Relaxed structures: Sc3InO6

A uniaxial stress strained Sc3InO6 along [0001]. Positive strain is tensile. The atoms and the rest of the lattice relaxed, so that the only stress is the imposed one.

Sc3InO6 (R3), -1.2% uniaxial strain along [0001], relaxed in PBE (VASP):
{"group": "R3", "cell": {"a": 5.434, "c": 14.333}, "sites": [["In", "3a", 0, 0, 0.3594], ["O", "9b", 0.0035, 0.3062, 0.2479], ["O", "9b", 0.0134, 0.713, 0.7505], ["Sc", "3a", 0, 0, 0.1457], ["Sc", "3a", 0, 0, 0.6433], ["Sc", "3a", 0, 0, 0.8565]]}

Sc3InO6 (R3), -2.4% uniaxial strain along [0001], relaxed in PBE (VASP):
{"group": "R3", "cell": {"a": 5.451, "c": 14.159}, "sites": [["In", "3a", 0, 0, 0.6397], ["O", "9b", 0.0312, 0.361, 0.4188], ["O", "9b", 0.0467, 0.6799, 0.9163], ["Sc", "3a", 0, 0, 0.1429], ["Sc", "3a", 0, 0, 0.3574], ["Sc", "3a", 0, 0, 0.8548]]}

Sc3InO6 (R3), -3.6% uniaxial strain along [0001], relaxed in PBE (VASP):
{"group": "R3", "cell": {"a": 5.467, "c": 13.985}, "sites": [["In", "3a", 0, 0, 0.6389], ["O", "9b", 0.0318, 0.3615, 0.4189], ["O", "9b", 0.047, 0.6797, 0.9163], ["Sc", "3a", 0, 0, 0.1421], ["Sc", "3a", 0, 0, 0.3581], ["Sc", "3a", 0, 0, 0.8553]]}

Sc3InO6 (R3), -3.6% uniaxial strain along [0001], other dimensions held, relaxed in PBE (VASP):
{"group": "R3", "cell": {"a": 5.418, "c": 13.985}, "sites": [["In", "3a", 0, 0, 0.361], ["O", "9b", 0.0036, 0.3052, 0.2479], ["O", "9b", 0.0134, 0.7138, 0.7503], ["Sc", "3a", 0, 0, 0.1448], ["Sc", "3a", 0, 0, 0.6421], ["Sc", "3a", 0, 0, 0.8578]]}
